Relaxed structures: In2Bi2Se5

Biaxial strain was applied to In2Bi2Se5 in the (0001) plane. Positive strain is tensile. Indices refer to the conventional cell of the ordered crystal (P-3m1). The atoms and the rest of the lattice relaxed, so that the only stress is the imposed one.

In2Bi2Se5 (P-3m1), relaxed in r2SCAN+D3(BJ) (our DFT code):
{"group": "P-3m1", "cell": {"a": 4.163, "c": 16.219}, "sites": [["Bi", "2c", 0, 0, 0.3223], ["In", "2d", "1/3", "2/3", 0.1011], ["Se", "1a", 0, 0, 0], ["Se", "2d", "1/3", "2/3", 0.4163], ["Se", "2d", "1/3", "2/3", 0.7993]]}

In2Bi2Se5 (P-3m1), relaxed in rVV10 (our DFT code):
{"group": "P-3m1", "cell": {"a": 4.26, "c": 16.27}, "sites": [["Bi", "2c", 0, 0, 0.328], ["In", "2d", "1/3", "2/3", 0.1035], ["Se", "1a", 0, 0, 0], ["Se", "2d", "1/3", "2/3", 0.4238], ["Se", "2d", "1/3", "2/3", 0.7938]]}

In2Bi2Se5 (P-3m1), relaxed in BEEF-vdW (VASP):
{"group": "P-3m1", "cell": {"a": 4.258, "c": 16.996}, "sites": [["Bi", "2c", 0, 0, 0.3165], ["In", "2d", "1/3", "2/3", 0.0997], ["Se", "1a", 0, 0, 0], ["Se", "2d", "1/3", "2/3", 0.4068], ["Se", "2d", "1/3", "2/3", 0.801]]}

In2Bi2Se5 (P-3m1), relaxed in HSE06+D3(BJ) (our DFT code):
{"group": "P-3m1", "cell": {"a": 4.091, "c": 15.947}, "sites": [["Bi", "2c", 0, 0, 0.3267], ["In", "2d", "1/3", "2/3", 0.1022], ["Se", "1a", 0, 0, 0], ["Se", "2d", "1/3", "2/3", 0.4231], ["Se", "2d", "1/3", "2/3", 0.7958]]}

In2Bi2Se5 (P-3m1), relaxed in LDA (CP2K):
{"group": "P-3m1", "cell": {"a": 4.134, "c": 15.642}, "sites": [["Bi", "2c", 0, 0, 0.3283], ["In", "2d", "1/3", "2/3", 0.1036], ["Se", "1a", 0, 0, 0], ["Se", "2d", "1/3", "2/3", 0.4272], ["Se", "2d", "1/3", "2/3", 0.7951]]}

In2Bi2Se5 (P-3m1), -1.5% biaxial strain in the (0001) plane, relaxed in r2SCAN+D3(BJ) (our DFT code):
{"group": "P-3m1", "cell": {"a": 4.101, "c": 16.567}, "sites": [["Bi", "2c", 0, 0, 0.3218], ["In", "2d", "1/3", "2/3", 0.1011], ["Se", "1a", 0, 0, 0], ["Se", "2d", "1/3", "2/3", 0.416], ["Se", "2d", "1/3", "2/3", 0.799]]}

In2Bi2Se5 (P-3m1), -1.5% biaxial strain in the (0001) plane, relaxed in rVV10 (our DFT code):
{"group": "P-3m1", "cell": {"a": 4.196, "c": 16.563}, "sites": [["Bi", "2c", 0, 0, 0.3275], ["In", "2d", "1/3", "2/3", 0.1034], ["Se", "1a", 0, 0, 0], ["Se", "2d", "1/3", "2/3", 0.4236], ["Se", "2d", "1/3", "2/3", 0.794]]}

In2Bi2Se5 (P-3m1), -1.5% biaxial strain in the (0001) plane, relaxed in BEEF-vdW (VASP):
{"group": "P-3m1", "cell": {"a": 4.194, "c": 17.345}, "sites": [["Bi", "2c", 0, 0, 0.3158], ["In", "2d", "1/3", "2/3", 0.0996], ["Se", "1a", 0, 0, 0], ["Se", "2d", "1/3", "2/3", 0.4063], ["Se", "2d", "1/3", "2/3", 0.8009]]}

In2Bi2Se5 (P-3m1), -1.5% biaxial strain in the (0001) plane, relaxed in HSE06+D3(BJ) (our DFT code):
{"group": "P-3m1", "cell": {"a": 4.03, "c": 16.22}, "sites": [["Bi", "2c", 0, 0, 0.3264], ["In", "2d", "1/3", "2/3", 0.1022], ["Se", "1a", 0, 0, 0], ["Se", "2d", "1/3", "2/3", 0.4233], ["Se", "2d", "1/3", "2/3", 0.7958]]}

In2Bi2Se5 (P-3m1), -1.5% biaxial strain in the (0001) plane, relaxed in LDA (CP2K):
{"group": "P-3m1", "cell": {"a": 4.071, "c": 15.924}, "sites": [["Bi", "2c", 0, 0, 0.3282], ["In", "2d", "1/3", "2/3", 0.1036], ["Se", "1a", 0, 0, 0], ["Se", "2d", "1/3", "2/3", 0.4274], ["Se", "2d", "1/3", "2/3", 0.7951]]}

In2Bi2Se5 (P-3m1), -3% biaxial strain in the (0001) plane, relaxed in r2SCAN+D3(BJ) (our DFT code):
{"group": "P-3m1", "cell": {"a": 4.038, "c": 16.834}, "sites": [["Bi", "2c", 0, 0, 0.3214], ["In", "2d", "1/3", "2/3", 0.101], ["Se", "1a", 0, 0, 0], ["Se", "2d", "1/3", "2/3", 0.4161], ["Se", "2d", "1/3", "2/3", 0.7994]]}

In2Bi2Se5 (P-3m1), -3% biaxial strain in the (0001) plane, relaxed in rVV10 (our DFT code):
{"group": "P-3m1", "cell": {"a": 4.132, "c": 16.872}, "sites": [["Bi", "2c", 0, 0, 0.3271], ["In", "2d", "1/3", "2/3", 0.1034], ["Se", "1a", 0, 0, 0], ["Se", "2d", "1/3", "2/3", 0.4234], ["Se", "2d", "1/3", "2/3", 0.7942]]}

In2Bi2Se5 (P-3m1), -3% biaxial strain in the (0001) plane, relaxed in BEEF-vdW (VASP):
{"group": "P-3m1", "cell": {"a": 4.13, "c": 17.66}, "sites": [["Bi", "2c", 0, 0, 0.3142], ["In", "2d", "1/3", "2/3", 0.0991], ["Se", "1a", 0, 0, 0], ["Se", "2d", "1/3", "2/3", 0.405], ["Se", "2d", "1/3", "2/3", 0.8021]]}

In2Bi2Se5 (P-3m1), -3% biaxial strain in the (0001) plane, relaxed in HSE06+D3(BJ) (our DFT code):
{"group": "P-3m1", "cell": {"a": 3.969, "c": 16.512}, "sites": [["Bi", "2c", 0, 0, 0.3252], ["In", "2d", "1/3", "2/3", 0.1011], ["Se", "1a", 0, 0, 0], ["Se", "2d", "1/3", "2/3", 0.422], ["Se", "2d", "1/3", "2/3", 0.797]]}

In2Bi2Se5 (P-3m1), -3% biaxial strain in the (0001) plane, relaxed in LDA (CP2K):
{"group": "P-3m1", "cell": {"a": 4.009, "c": 16.238}, "sites": [["Bi", "2c", 0, 0, 0.3282], ["In", "2d", "1/3", "2/3", 0.1037], ["Se", "1a", 0, 0, 0], ["Se", "2d", "1/3", "2/3", 0.4274], ["Se", "2d", "1/3", "2/3", 0.7949]]}

In2Bi2Se5 (P-3m1), -4.5% biaxial strain in the (0001) plane, relaxed in r2SCAN+D3(BJ) (our DFT code):
{"group": "P-3m1", "cell": {"a": 3.976, "c": 17.106}, "sites": [["Bi", "2c", 0, 0, 0.3214], ["In", "2d", "1/3", "2/3", 0.1012], ["Se", "1a", 0, 0, 0], ["Se", "2d", "1/3", "2/3", 0.4165], ["Se", "2d", "1/3", "2/3", 0.7996]]}

In2Bi2Se5 (P-3m1), -4.5% biaxial strain in the (0001) plane, relaxed in rVV10 (our DFT code):
{"group": "P-3m1", "cell": {"a": 4.068, "c": 17.15}, "sites": [["Bi", "2c", 0, 0, 0.327], ["In", "2d", "1/3", "2/3", 0.1035], ["Se", "1a", 0, 0, 0], ["Se", "2d", "1/3", "2/3", 0.4238], ["Se", "2d", "1/3", "2/3", 0.794]]}

In2Bi2Se5 (P-3m1), -4.5% biaxial strain in the (0001) plane, relaxed in BEEF-vdW (VASP):
{"group": "P-3m1", "cell": {"a": 4.066, "c": 17.902}, "sites": [["Bi", "2c", 0, 0, 0.314], ["In", "2d", "1/3", "2/3", 0.099], ["Se", "1a", 0, 0, 0], ["Se", "2d", "1/3", "2/3", 0.4053], ["Se", "2d", "1/3", "2/3", 0.8024]]}

In2Bi2Se5 (P-3m1), -4.5% biaxial strain in the (0001) plane, relaxed in HSE06+D3(BJ) (our DFT code):
{"group": "P-3m1", "cell": {"a": 3.907, "c": 16.714}, "sites": [["Bi", "2c", 0, 0, 0.3268], ["In", "2d", "1/3", "2/3", 0.103], ["Se", "1a", 0, 0, 0], ["Se", "2d", "1/3", "2/3", 0.4254], ["Se", "2d", "1/3", "2/3", 0.7955]]}

In2Bi2Se5 (P-3m1), -4.5% biaxial strain in the (0001) plane, relaxed in LDA (CP2K):
{"group": "P-3m1", "cell": {"a": 3.947, "c": 16.554}, "sites": [["Bi", "2c", 0, 0, 0.3286], ["In", "2d", "1/3", "2/3", 0.1042], ["Se", "1a", 0, 0, 0], ["Se", "2d", "1/3", "2/3", 0.4289], ["Se", "2d", "1/3", "2/3", 0.795]]}

In2Bi2Se5 (P-3m1), -4.5% biaxial strain in the (0001) plane, other dimensions held, relaxed in r2SCAN+D3(BJ) (our DFT code):
{"group": "P-3m1", "cell": {"a": 3.976, "c": 16.219}, "sites": [["Bi", "2c", 0, 0, 0.3274], ["In", "2d", "1/3", "2/3", 0.103], ["Se", "1a", 0, 0, 0], ["Se", "2d", "1/3", "2/3", 0.426], ["Se", "2d", "1/3", "2/3", 0.7956]]}

In2Bi2Se5 (P-3m1), -4.5% biaxial strain in the (0001) plane, other dimensions held, relaxed in rVV10 (our DFT code):
{"group": "P-3m1", "cell": {"a": 4.068, "c": 16.27}, "sites": [["Bi", "2c", 0, 0, 0.3305], ["In", "2d", "1/3", "2/3", 0.1045], ["Se", "1a", 0, 0, 0], ["Se", "2d", "1/3", "2/3", 0.4304], ["Se", "2d", "1/3", "2/3", 0.7923]]}

In2Bi2Se5 (P-3m1), -4.5% biaxial strain in the (0001) plane, other dimensions held, relaxed in BEEF-vdW (VASP):
{"group": "P-3m1", "cell": {"a": 4.066, "c": 16.991}, "sites": [["Bi", "2c", 0, 0, 0.3252], ["In", "2d", "1/3", "2/3", 0.1026], ["Se", "1a", 0, 0, 0], ["Se", "2d", "1/3", "2/3", 0.421], ["Se", "2d", "1/3", "2/3", 0.7952]]}

In2Bi2Se5 (P-3m1), -4.5% biaxial strain in the (0001) plane, other dimensions held, relaxed in HSE06+D3(BJ) (our DFT code):
{"group": "P-3m1", "cell": {"a": 3.907, "c": 15.949}, "sites": [["Bi", "2c", 0, 0, 0.3302], ["In", "2d", "1/3", "2/3", 0.1042], ["Se", "1a", 0, 0, 0], ["Se", "2d", "1/3", "2/3", 0.4317], ["Se", "2d", "1/3", "2/3", 0.7934]]}

In2Bi2Se5 (P-3m1), -4.5% biaxial strain in the (0001) plane, other dimensions held, relaxed in LDA (CP2K):
{"group": "P-3m1", "cell": {"a": 3.947, "c": 15.644}, "sites": [["Bi", "2c", 0, 0, 0.3313], ["In", "2d", "1/3", "2/3", 0.1048], ["Se", "1a", 0, 0, 0], ["Se", "2d", "1/3", "2/3", 0.4345], ["Se", "2d", "1/3", "2/3", 0.7929]]}
